Relaxed structures: Ge3SeTe2

In Ge3SeTe2, one Se atom in 4 was replaced by P or S. All runs used one cell of 24 atoms, in which the atoms and the lattice relaxed.

Ge3SeTe2 (P3m1), relaxed in PBEsol (Quantum ESPRESSO):
{"group": "P3m1", "cell": {"a": 4.079, "c": 10.364}, "sites": [["Ge", "1a", 0, 0, 0.9999], ["Ge", "1b", "1/3", "2/3", 0.3064], ["Ge", "1c", "2/3", "1/3", 0.6543], ["Se", "1c", "2/3", "1/3", 0.1228], ["Te", "1a", 0, 0, 0.4536], ["Te", "1b", "1/3", "2/3", 0.8012]]}

P substituting for Se in Ge3SeTe2 (P3m1), 1 in 4, relaxed in r2SCAN (VASP):
{"group": "P3m1", "cell": {"a": 8.075, "c": 11.032}, "sites": [["Ge", "1a", 0, 0, 0.6604], ["Ge", "1b", "1/3", "2/3", 0.3122], ["Ge", "1c", "2/3", "1/3", 0.0075], ["Ge", "3d", 0.002, 0.501, 0.6591], ["Ge", "3d", 0.1548, 0.3096, 0.0106], ["Ge", "3d", 0.3297, 0.1649, 0.3063], ["P", "1a", 0, 0, 0.122], ["Se", "3d", 0.5018, 0.0035, 0.1191], ["Te", "1b", "1/3", "2/3", 0.7944], ["Te", "1c", "2/3", "1/3", 0.4419], ["Te", "3d", 0.1664, 0.3329, 0.4465], ["Te", "3d", 0.3325, 0.1662, 0.7965]]}

P substituting for Se in Ge3SeTe2 (P3m1), 1 in 4, relaxed in PBEsol (Quantum ESPRESSO):
{"group": "P3m1", "cell": {"a": 8.09, "c": 10.257}, "sites": [["Ge", "1a", 0, 0, 0.6527], ["Ge", "1b", "1/3", "2/3", 0.3032], ["Ge", "1c", "2/3", "1/3", 0.001], ["Ge", "3d", 0.0052, 0.5026, 0.6525], ["Ge", "3d", 0.1544, 0.3088, 0.0063], ["Ge", "3d", 0.3287, 0.1644, 0.2996], ["P", "1a", 0, 0, 0.1301], ["Se", "3d", 0.5007, 0.0014, 0.1242], ["Te", "1b", "1/3", "2/3", 0.8037], ["Te", "1c", "2/3", "1/3", 0.4496], ["Te", "3d", 0.1668, 0.3337, 0.4529], ["Te", "3d", 0.3332, 0.1666, 0.802]]}

S substituting for Se in Ge3SeTe2 (P3m1), 1 in 4, relaxed in r2SCAN (VASP):
{"group": "P3m1", "cell": {"a": 8.179, "c": 10.903}, "sites": [["Ge", "1a", 0, 0, 0.6602], ["Ge", "1b", "1/3", "2/3", 0.3139], ["Ge", "1c", "2/3", "1/3", 0.0047], ["Ge", "3d", 0.0021, 0.5011, 0.6614], ["Ge", "3d", 0.161, 0.3221, 0.0048], ["Ge", "3d", 0.3338, 0.1669, 0.312], ["S", "1a", 0, 0, 0.1056], ["Se", "3d", 0.5009, 0.0018, 0.1167], ["Te", "1b", "1/3", "2/3", 0.7979], ["Te", "1c", "2/3", "1/3", 0.4467], ["Te", "3d", 0.1667, 0.3334, 0.4498], ["Te", "3d", 0.3329, 0.1664, 0.7966]]}

S substituting for Se in Ge3SeTe2 (P3m1), 1 in 4, relaxed in PBEsol (Quantum ESPRESSO):
{"group": "P3m1", "cell": {"a": 8.139, "c": 10.328}, "sites": [["Ge", "1a", 0, 0, 0.6532], ["Ge", "1b", "1/3", "2/3", 0.3057], ["Ge", "1c", "2/3", "1/3", 0.0006], ["Ge", "3d", 0.0047, 0.5024, 0.6551], ["Ge", "3d", 0.1599, 0.3199, 0.0027], ["Ge", "3d", 0.3351, 0.1675, 0.3041], ["S", "1a", 0, 0, 0.1162], ["Se", "3d", 0.5005, 0.0011, 0.1234], ["Te", "1b", "1/3", "2/3", 0.8056], ["Te", "1c", "2/3", "1/3", 0.4513], ["Te", "3d", 0.1665, 0.3331, 0.4533], ["Te", "3d", 0.3332, 0.1666, 0.8014]]}
